Relaxed structures: GeSi2O6

In GeSi2O6, one Si atom in 8 was replaced by Al or Ga. All runs used one cell of 36 atoms, in which the atoms and the lattice relaxed.

GeSi2O6 (C2), relaxed in PBEsol (Quantum ESPRESSO):
{"group": "C2", "cell": {"a": 8.643, "b": 4.912, "c": 5.499, "beta": 90.62}, "sites": [["Ge", "2a", 0, 0.5358, 0], ["O", "4c", 0.0621, 0.3315, 0.7606], ["O", "4c", 0.1471, 0.7458, 0.1106], ["O", "4c", 0.2114, 0.9238, 0.5585], ["Si", "4c", 0.2297, 0.2311, 0.663]]}

Al substituting for Si in GeSi2O6 (C2), 1 in 8, spin-polarized, relaxed in PBEsol (Quantum ESPRESSO):
36
Lattice="0.0025 4.9594 5.5054 0.0711 -4.9755 5.5197 8.6853 -0.0602 0.058" pbc="T T T"
O 4.894 0.78 1.332
Si 2.009 -1.181 1.843
Si 6.346 1.252 1.903
O 1.849 0.334 2.366
O 6.206 -2.229 2.548
O 2.574 -2.118 3.057
O 6.86 0.261 3.089
Si 6.724 -1.227 3.721
Al 2.425 1.363 3.652
O 8.185 -1.689 4.271
O 3.976 0.839 4.253
O 8.113 3.25 4.298
O 1.315 -3.664 4.883
O 5.578 3.723 4.909
O 5.686 -1.281 4.982
O 1.255 1.241 4.953
Ge 4.43 -0.206 5.546
Ge 4.321 4.77 5.502
Ge 8.739 -2.704 5.58
Ge 8.665 2.202 5.582
O 3.078 -1.191 6.08
O 3.051 3.722 6.087
O 7.487 -3.752 6.189
O 7.361 1.202 6.167
O 0.6 -1.629 6.834
O 0.556 3.239 6.857
O 4.917 0.7 6.961
Si 2.053 -1.1 7.353
Si 6.371 1.231 7.461
O 1.867 0.413 7.929
O 6.26 -2.226 8.029
O 2.643 -1.99 8.561
O 6.944 0.259 8.634
Si 6.75 -1.241 9.227
Si 2.393 1.343 9.165
O 3.83 0.839 9.741

Ga substituting for Si in GeSi2O6 (C2), 1 in 8, spin-polarized, relaxed in PBEsol (Quantum ESPRESSO):
36
Lattice="-0.0163 4.9513 5.5082 0.0664 -4.9632 5.5186 8.6875 -0.0726 0.0395" pbc="T T T"
O 4.899 0.744 1.31
Si 2.005 -1.168 1.816
Si 6.345 1.225 1.888
O 1.803 0.367 2.27
O 6.199 -2.24 2.555
O 2.573 -2.071 3.057
O 6.856 0.246 3.086
Si 6.718 -1.237 3.727
Ga 2.423 1.384 3.656
O 4.062 0.842 4.227
O 8.18 -1.694 4.277
O 8.099 3.207 4.282
O 1.308 -3.65 4.861
O 5.552 3.697 4.879
O 5.684 -1.301 4.991
O 1.195 1.147 5
Ge 0.053 -2.646 5.537
Ge 4.428 -0.218 5.545
Ge 4.297 4.746 5.472
Ge 8.636 2.158 5.571
O 3.047 -1.175 6.053
O 3.028 3.695 6.062
O 7.491 -3.773 6.181
O 7.311 1.19 6.158
O 0.601 -1.65 6.864
O 0.536 3.215 6.855
O 4.89 0.671 6.982
Si 2.044 -1.062 7.342
Si 6.345 1.214 7.468
O 1.85 0.461 7.897
O 6.25 -2.236 8
O 2.677 -1.87 8.593
O 6.941 0.244 8.63
Si 6.733 -1.26 9.209
Si 2.372 1.372 9.153
O 3.806 0.861 9.734
